Relaxed structures: Lu2HfO5

In Lu2HfO5, every Lu atom was replaced by Al, Sc, Y or La. Each began in the structure of Lu2HfO5, and the atoms and the lattice relaxed within its symmetry.

Lu2HfO5 (C2/c), relaxed in r2SCAN:
{"group": "C2/c", "cell": {"a": 11.436, "b": 5.439, "c": 7.555, "beta": 112.64}, "sites": [["Hf", "4a", 0, 0, 0], ["Lu", "8f", 0.1379, 0.4974, 0.243], ["O", "4e", 0, 0.1839, 0.25], ["O", "8f", 0.0756, 0.33, 0.9534], ["O", "8f", 0.1772, 0.1524, 0.6479]]}

Al2HfO5 (C2/c), relaxed in PBEsol:
{"group": "C2/c", "cell": {"a": 9.621, "b": 5.126, "c": 7.051, "beta": 110.66}, "sites": [["Al", "8f", 0.13, 0.4923, 0.2142], ["Hf", "4a", 0, 0, 0], ["O", "4e", 0, 0.2173, 0.75], ["O", "8f", 0.0827, 0.3557, 0.4411], ["O", "8f", 0.1984, 0.1685, 0.1695]]}

Sc2HfO5 (C2/c), relaxed in PBEsol:
{"group": "C2/c", "cell": {"a": 10.731, "b": 5.327, "c": 7.349, "beta": 111.61}, "sites": [["Hf", "4a", 0, 0, 0], ["O", "4e", 0, 0.1957, 0.25], ["O", "8f", 0.0777, 0.3378, 0.9477], ["O", "8f", 0.1848, 0.1554, 0.6552], ["Sc", "8f", 0.1347, 0.4964, 0.7293]]}

Sc2HfO5 (C2/c), held on the lattice of Lu2HfO5, relaxed in r2SCAN:
{"group": "C2/c", "cell": {"a": 11.436, "b": 5.439, "c": 7.555, "beta": 112.64}, "sites": [["Hf", "4a", 0, 0, 0], ["O", "4e", 0, 0.1909, 0.25], ["O", "8f", 0.0732, 0.338, 0.9492], ["O", "8f", 0.1821, 0.1506, 0.6607], ["Sc", "8f", 0.1348, 0.4936, 0.731]]}

Sc2HfO5 (C2/c), held on the lattice of Lu2HfO5, relaxed in PBEsol:
{"group": "C2/c", "cell": {"a": 11.406, "b": 5.418, "c": 7.529, "beta": 112.62}, "sites": [["Hf", "4a", 0, 0, 0], ["O", "4e", 0, 0.1919, 0.25], ["O", "8f", 0.0728, 0.3388, 0.9486], ["O", "8f", 0.1823, 0.1506, 0.6614], ["Sc", "8f", 0.1345, 0.4934, 0.7304]]}
